Relaxed structures: Nd2O2Se

Biaxial strain was applied to Nd2O2Se in the (0001) plane. Positive strain is tensile. The atoms and the rest of the lattice relaxed, so that the only stress is the imposed one.

Nd2O2Se (P-3m1), spin-polarized, relaxed in PBE (VASP):
{"group": "P-3m1", "cell": {"a": 3.993, "c": 6.999}, "sites": [["Nd", "2d", "1/3", "2/3", 0.2906], ["O", "2d", "1/3", "2/3", 0.6235], ["Se", "1a", 0, 0, 0]]}

Nd2O2Se (P-3m1), -2% biaxial strain in the (0001) plane, spin-polarized, relaxed in PBE (VASP):
{"group": "P-3m1", "cell": {"a": 3.913, "c": 7.131}, "sites": [["Nd", "2d", "1/3", "2/3", 0.2879], ["O", "2d", "1/3", "2/3", 0.6241], ["Se", "1a", 0, 0, 0]]}

Nd2O2Se (P-3m1), -1% biaxial strain in the (0001) plane, spin-polarized, relaxed in PBE (VASP):
{"group": "P-3m1", "cell": {"a": 3.953, "c": 7.051}, "sites": [["Nd", "2d", "1/3", "2/3", 0.2903], ["O", "2d", "1/3", "2/3", 0.6232], ["Se", "1a", 0, 0, 0]]}

Nd2O2Se (P-3m1), +1% biaxial strain in the (0001) plane, spin-polarized, relaxed in PBE (VASP):
{"group": "P-3m1", "cell": {"a": 4.033, "c": 6.946}, "sites": [["Nd", "2d", "1/3", "2/3", 0.2909], ["O", "2d", "1/3", "2/3", 0.6236], ["Se", "1a", 0, 0, 0]]}

Nd2O2Se (P-3m1), +2% biaxial strain in the (0001) plane, spin-polarized, relaxed in PBE (VASP):
{"group": "P-3m1", "cell": {"a": 4.073, "c": 6.92}, "sites": [["Nd", "2d", "1/3", "2/3", 0.2904], ["O", "2d", "1/3", "2/3", 0.6233], ["Se", "1a", 0, 0, 0]]}

Nd2O2Se (P-3m1), +2% biaxial strain in the (0001) plane, other dimensions held, spin-polarized, relaxed in PBE (VASP):
{"group": "P-3m1", "cell": {"a": 4.073, "c": 6.999}, "sites": [["Nd", "2d", "1/3", "2/3", 0.2913], ["O", "2d", "1/3", "2/3", 0.6223], ["Se", "1a", 0, 0, 0]]}
